Ba2IrRhTa2F2 (P-4m2)

This crystal was derived from BaRhSbF (P4/nmm) by replacing 50% of the Rh by Ir in an ordered pattern, then replacing Sb by Ta.

The geometry is from r2SCAN (VASP, 520 eV cutoff) under symmetry constraints. Single-point runs followed with vdW-DF3-opt2 (Quantum ESPRESSO). Values from PBEsol (GPAW) and the machine-learned potential PET-MAD-S 1.6 follow a separate relaxation.

Computing times, on virtual CPUs of a shared Intel Xeon server
Method | k-points | One run
r2SCAN (VASP) | 9×9×4 | not given
PBEsol (GPAW) | 9×9×4 | 2 min on 4 CPUs
vdW-DF3-opt2 (Quantum ESPRESSO) | 9×9×4 | not given
PET-MAD-S 1.6 | n/a | under 1 s on 1 CPU
PBEsol+DMFT (w2dynamics) | 8×8×4 | not given
One run is the wall time to compute the 8-atom cell from scratch, at fixed geometry with those k-points, plus any analysis of its bands, orbitals and charges, which differs between methods. DMFT's k-points and times are for primitive cells, which can have fewer atoms, and one run covers its bands and all the iterations of its loop.

The cell's proportions changed by 26% as it relaxed. A machine-learned potential finds that this structure, once disturbed, distorts and gains at least 159 meV per atom. vdW-DF3-opt2 is a nonlocal van der Waals functional of the third generation, whose exchange and kernel were fitted together to molecular dimers. The density of states is a broadened average over interpolated bands, and can be 20% or more from the value at the Fermi level itself.

Property | Method and value
Formation energy (eV/atom) | r2SCAN gives −1.316, PBEsol gives −1.081, PET-MAD-S 1.6 gives −1.365
Volume per atom (Å³) | r2SCAN gives 25.22, PBEsol gives 24.59, PET-MAD-S 1.6 gives 25.06
Density of states at E_F (states/eV per atom) | r2SCAN gives 0.75, PBEsol gives 0.81, vdW-DF3-opt2 gives 0.81

It has no band gap in r2SCAN, and the states at the Fermi level are mainly Ta d. Dynamical mean-field theory (PBEsol+DMFT in w2dynamics; U = 4.5 eV and J = 0.67 eV on Rh d; a static U of 12 eV on F p) describes the paramagnet at 600 K. Such results depend on U and J, and some true Mott insulators stay metals. The paramagnet is a Fermi liquid. It has a mass enhancement of 1.0 and no large unscreened d moment.

At 0 K, PET-MAD-S 1.6 finds it unstable, with imaginary vibration at the zone centre (down to 114i cm⁻¹).

The crystal is tetragonal (P-4m2). Its primitive cell in extended XYZ format, in Å:
8
Lattice="0 -4.8503 0 4.8503 0 0 0 0 8.5763" pbc="T T T"
F 0 0 4.288
F 2.425 -2.425 4.288
Ir 0 0 0
Rh 2.425 -2.425 0
Ta 2.425 0 8.043
Ta 0 -2.425 0.533
Ba 2.425 0 3.04
Ba 0 -2.425 5.536